Tetragonal CuTlTe2 from first principles

CuTlTe2 was modelled from CuTlSe2 (I-42d) by replacing Se by Te.

VASP relaxed the cell in r2SCAN, with PBE PAW potentials (Cu, Te, Tl_d), a 500 eV cutoff, Gaussian smearing of 0.1 eV. A copy was also relaxed with PBEsol (VASP) and the machine-learned potential PET-OMAD-S.

Computing times, on virtual CPUs of a shared Intel Xeon server
Method | k-points | One run
r2SCAN (VASP) | 8×8×8 | not given
r2SCAN (GPAW) | 8×8×8 | 7.9 min on 8 CPUs
PBEsol (VASP) | 8×8×8 | not given
PET-OMAD-S | n/a | under 1 s on 1 CPU
One run is the wall time to compute the 8-atom cell from scratch, at fixed geometry with those k-points, plus any analysis of its bands, orbitals and charges, which differs between methods.

The density of states is a broadened average over interpolated bands, and can be 20% or more from the value at the Fermi level itself.

data_CuTlTe2
_symmetry_space_group_name_H-M 'I-42d'
_symmetry_Int_Tables_number 122
_cell_length_a 6.305
_cell_length_b 6.305
_cell_length_c 12.655
_cell_angle_alpha 90
_cell_angle_beta 90
_cell_angle_gamma 90
loop_
_atom_site_label
_atom_site_fract_x
_atom_site_fract_y
_atom_site_fract_z
Cu1 0 0 0
Te1 0.25 0.2964 0.375
Tl1 0 0 0.5

At 0 K, PBEsol finds no imaginary vibration at the zone centre.

Property | r2SCAN | PBEsol | PET-OMAD-S
Formation energy (eV/atom) | −0.182 | −0.080 | −0.072
Volume per atom (Å³) | 31.44 | 30.63 | 30.77
Bulk modulus (GPa) | n/a | 46 | 45
Density of states at E_F (states/eV per atom) | 0.08 | 0.12 | n/a
Shear modulus (GPa) | n/a | 17 | 15
Debye temperature from elasticity (K) | n/a | 165 | 158
Highest phonon at Γ (cm⁻¹) | n/a | 182 | 185

It has no band gap in r2SCAN, and the states at the Fermi level are mainly Te p and Cu d.